Relaxed structures: GeSe

Sheets with different numbers of (100) layers were taken from layered GeSe, stacked as in the bulk. Each sheet stands free in vacuum, and its atoms and in-plane lattice relaxed.

GeSe (Pnma), relaxed in rev-vdW-DF2 (Quantum ESPRESSO):
{"group": "Pnma", "cell": {"a": 10.98, "b": 3.885, "c": 4.389}, "sites": [["Ge", "4c", 0.1229, 0.25, 0.1143], ["Se", "4c", 0.1453, 0.75, 0.5061]]}

A sheet of GeSe (Pnma), 1 layer, relaxed in rev-vdW-DF2 (Quantum ESPRESSO):
4
Lattice="3.9578 0 0 0 4.2304 0 0 0 15.7833" pbc="T T F"
Se 0.989 2.036 6.59
Ge 2.968 3.805 6.679
Ge 0.989 1.689 9.105
Se 2.968 4.151 9.194

A sheet of GeSe (Pnma), 2 layers, relaxed in rev-vdW-DF2 (Quantum ESPRESSO):
8
Lattice="3.9358 0 0 0 4.2949 0 0 0 21.2847" pbc="T T F"
Se 0.984 2.097 6.634
Ge 2.952 3.846 6.583
Se 2.952 4.241 9.093
Ge 0.984 1.691 9.168
Ge 2.952 2.604 12.116
Se 0.984 0.054 12.192
Ge 0.984 0.449 14.702
Se 2.952 2.198 14.65

A sheet of GeSe (Pnma), 3 layers, relaxed in rev-vdW-DF2 (Quantum ESPRESSO):
12
Lattice="3.9244 0 0 0 4.3058 0 0 0 26.7861" pbc="T T F"
Se 0.981 2.101 6.618
Ge 2.943 3.848 6.563
Se 2.943 4.251 9.075
Ge 0.981 1.691 9.155
Ge 2.943 2.624 12.028
Se 0.981 0.041 12.218
Se 2.943 2.194 14.568
Ge 0.981 0.472 14.758
Ge 2.943 3.843 17.631
Se 0.981 2.098 17.711
Ge 0.981 1.695 20.223
Se 2.943 4.254 20.168

A sheet of GeSe (Pnma), 5 layers, relaxed in rev-vdW-DF2 (Quantum ESPRESSO):
20
Lattice="3.9019 0 0 0 4.3584 0 0 0 37.7889" pbc="T T F"
Se 0.975 2.126 6.646
Ge 2.926 3.871 6.557
Se 2.926 4.303 9.068
Ge 0.975 1.689 9.184
Ge 2.926 2.677 12.009
Se 0.975 0.042 12.221
Se 2.926 2.223 14.549
Ge 0.975 0.498 14.764
Ge 2.926 3.87 17.509
Se 0.975 2.151 17.735
Se 2.926 4.33 20.054
Ge 0.975 1.691 20.28
Ge 2.926 2.678 23.025
Se 0.975 0.044 23.239
Se 2.926 2.221 25.568
Ge 0.975 0.498 25.78
Ge 2.926 3.868 28.605
Se 0.975 2.124 28.721
Se 2.926 4.305 31.143
Ge 0.975 1.692 31.232
